Relaxed structures: NbMo3N4

A uniaxial stress strained NbMo3N4 along [001]. Positive strain is tensile. Indices refer to the conventional cell of the ordered crystal (P2/m). On the hexagonal axes of the simpler crystal in which Nb and Mo aren't told apart, [001] is of the type <0001>. The atoms and the rest of the lattice relaxed, so that the only stress is the imposed one.

NbMo3N4 (P2/m), unstable to distortion according to a learned potential, relaxed in PBEsol (VASP):
{"group": "P2/m", "cell": {"a": 4.928, "b": 2.858, "c": 5.674, "beta": 90.09}, "sites": [["Mo", "1c", 0, 0, 0.5], ["Mo", "1e", 0.5, 0.5, 0], ["Mo", "1h", 0.5, 0.5, 0.5], ["N", "2m", 0.3355, 0, 0.748], ["N", "2n", 0.1669, 0.5, 0.2534], ["Nb", "1a", 0, 0, 0]]}

NbMo3N4 (P2/m), -0.5% uniaxial strain along [001], relaxed in r2SCAN (VASP):
{"group": "P2/m", "cell": {"a": 4.968, "b": 2.884, "c": 5.682, "beta": 90.13}, "sites": [["Mo", "1c", 0, 0, 0.5], ["Mo", "1e", 0.5, 0.5, 0], ["Mo", "1h", 0.5, 0.5, 0.5], ["N", "2m", 0.3352, 0, 0.7481], ["N", "2n", 0.1661, 0.5, 0.2531], ["Nb", "1a", 0, 0, 0]]}

NbMo3N4 (P2/m), -0.5% uniaxial strain along [001], relaxed in PBEsol (VASP):
{"group": "P2/m", "cell": {"a": 4.934, "b": 2.861, "c": 5.646, "beta": 90.09}, "sites": [["Mo", "1c", 0, 0, 0.5], ["Mo", "1e", 0.5, 0.5, 0], ["Mo", "1h", 0.5, 0.5, 0.5], ["N", "2m", 0.3355, 0, 0.748], ["N", "2n", 0.167, 0.5, 0.2533], ["Nb", "1a", 0, 0, 0]]}

NbMo3N4 (P2/m), -1% uniaxial strain along [001], relaxed in r2SCAN (VASP):
{"group": "P2/m", "cell": {"a": 4.974, "b": 2.888, "c": 5.654, "beta": 90.12}, "sites": [["Mo", "1c", 0, 0, 0.5], ["Mo", "1e", 0.5, 0.5, 0], ["Mo", "1h", 0.5, 0.5, 0.5], ["N", "2m", 0.3352, 0, 0.7481], ["N", "2n", 0.1662, 0.5, 0.253], ["Nb", "1a", 0, 0, 0]]}

NbMo3N4 (P2/m), -1% uniaxial strain along [001], relaxed in PBEsol (VASP):
{"group": "P2/m", "cell": {"a": 4.941, "b": 2.865, "c": 5.618, "beta": 90.08}, "sites": [["Mo", "1c", 0, 0, 0.5], ["Mo", "1e", 0.5, 0.5, 0], ["Mo", "1h", 0.5, 0.5, 0.5], ["N", "2m", 0.3355, 0, 0.7481], ["N", "2n", 0.167, 0.5, 0.2533], ["Nb", "1a", 0, 0, 0]]}

NbMo3N4 (P2/m), -1.5% uniaxial strain along [001], relaxed in r2SCAN (VASP):
{"group": "P2/m", "cell": {"a": 4.981, "b": 2.892, "c": 5.625, "beta": 90.12}, "sites": [["Mo", "1c", 0, 0, 0.5], ["Mo", "1e", 0.5, 0.5, 0], ["Mo", "1h", 0.5, 0.5, 0.5], ["N", "2m", 0.3352, 0, 0.7482], ["N", "2n", 0.1662, 0.5, 0.2529], ["Nb", "1a", 0, 0, 0]]}

NbMo3N4 (P2/m), -1.5% uniaxial strain along [001], relaxed in PBEsol (VASP):
{"group": "P2/m", "cell": {"a": 4.947, "b": 2.869, "c": 5.589, "beta": 90.08}, "sites": [["Mo", "1c", 0, 0, 0.5], ["Mo", "1e", 0.5, 0.5, 0], ["Mo", "1h", 0.5, 0.5, 0.5], ["N", "2m", 0.3355, 0, 0.7481], ["N", "2n", 0.167, 0.5, 0.2532], ["Nb", "1a", 0, 0, 0]]}

NbMo3N4 (P2/m), -1.5% uniaxial strain along [001], other dimensions held, relaxed in r2SCAN (VASP):
{"group": "P2/m", "cell": {"a": 4.961, "b": 2.88, "c": 5.625, "beta": 90.13}, "sites": [["Mo", "1c", 0, 0, 0.5], ["Mo", "1e", 0.5, 0.5, 0], ["Mo", "1h", 0.5, 0.5, 0.5], ["N", "2m", 0.3353, 0, 0.7481], ["N", "2n", 0.1662, 0.5, 0.253], ["Nb", "1a", 0, 0, 0]]}

NbMo3N4 (P2/m), -1.5% uniaxial strain along [001], other dimensions held, relaxed in PBEsol (VASP):
{"group": "P2/m", "cell": {"a": 4.928, "b": 2.858, "c": 5.589, "beta": 90.09}, "sites": [["Mo", "1c", 0, 0, 0.5], ["Mo", "1e", 0.5, 0.5, 0], ["Mo", "1h", 0.5, 0.5, 0.5], ["N", "2m", 0.3355, 0, 0.7481], ["N", "2n", 0.1671, 0.5, 0.2532], ["Nb", "1a", 0, 0, 0]]}
